Relaxed structures: NbCdI4

In NbCdI4, every Cd atom was replaced by Zn or Hg. Each began in the structure of NbCdI4, and the atoms and the lattice relaxed within its symmetry.

NbCdI4 (C2/m), relaxed in vdW-DF-cx (SIESTA):
{"group": "C2/m", "cell": {"a": 14.695, "b": 3.844, "c": 7.817, "beta": 116.51}, "sites": [["Cd", "2a", 0, 0, 0], ["I", "4i", 0.1272, 0, 0.7756], ["I", "4i", 0.1274, 0.5, 0.3232], ["Nb", "2d", 0, 0.5, 0.5]]}

NbZnI4 (C2/m), relaxed in rev-vdW-DF2 (VASP):
{"group": "C2/m", "cell": {"a": 14.731, "b": 3.834, "c": 7.49, "beta": 116.35}, "sites": [["I", "4i", 0.1225, 0.5, 0.3049], ["I", "4i", 0.1251, 0, 0.7861], ["Nb", "2d", 0, 0.5, 0.5], ["Zn", "2a", 0, 0, 0]]}

NbZnI4 (C2/m), relaxed in vdW-DF-cx (SIESTA):
{"group": "C2/m", "cell": {"a": 14.654, "b": 3.824, "c": 7.403, "beta": 116.38}, "sites": [["I", "4i", 0.1238, 0.5, 0.3026], ["I", "4i", 0.1263, 0, 0.7902], ["Nb", "2d", 0, 0.5, 0.5], ["Zn", "2a", 0, 0, 0]]}

NbHgI4 (C2/m), unstable to distortion according to a learned potential, relaxed in rev-vdW-DF2 (VASP):
{"group": "C2/m", "cell": {"a": 14.57, "b": 3.828, "c": 8.819, "beta": 116.79}, "sites": [["Hg", "2a", 0, 0, 0], ["I", "4i", 0.1281, 0.5, 0.3541], ["I", "4i", 0.1281, 0, 0.7454], ["Nb", "2d", 0, 0.5, 0.5]]}

NbHgI4 (C2/m), unstable to distortion according to a learned potential, relaxed in vdW-DF-cx (SIESTA) (doubtful: it relaxed to a cell whose proportions differ from the given one's by over 8%):
{"group": "C2/m", "cell": {"a": 14.532, "b": 3.819, "c": 8.131, "beta": 116.26}, "sites": [["Hg", "2a", 0, 0, 0], ["I", "4i", 0.1276, 0, 0.7652], ["I", "4i", 0.129, 0.5, 0.3368], ["Nb", "2d", 0, 0.5, 0.5]]}

NbZnI4 (C2/m), held on the lattice of NbCdI4, relaxed in r2SCAN+D3(BJ) (VASP):
{"group": "C2/m", "cell": {"a": 14.942, "b": 3.89, "c": 7.77, "beta": 116.58}, "sites": [["I", "4i", 0.1154, 0.5, 0.2981], ["I", "4i", 0.1229, 0, 0.7772], ["Nb", "2d", 0, 0.5, 0.5], ["Zn", "2a", 0, 0, 0]]}

NbZnI4 (C2/m), held on the lattice of NbCdI4, relaxed in rev-vdW-DF2 (VASP):
{"group": "C2/m", "cell": {"a": 14.766, "b": 3.863, "c": 7.916, "beta": 116.62}, "sites": [["I", "4i", 0.1191, 0.5, 0.3097], ["I", "4i", 0.1252, 0, 0.7735], ["Nb", "2d", 0, 0.5, 0.5], ["Zn", "2a", 0, 0, 0]]}

NbZnI4 (C2/m), held on the lattice of NbCdI4, relaxed in vdW-DF-cx (SIESTA):
{"group": "C2/m", "cell": {"a": 14.696, "b": 3.844, "c": 7.816, "beta": 116.48}, "sites": [["I", "4i", 0.1201, 0.5, 0.3049], ["I", "4i", 0.1253, 0, 0.7788], ["Nb", "2d", 0, 0.5, 0.5], ["Zn", "2a", 0, 0, 0]]}
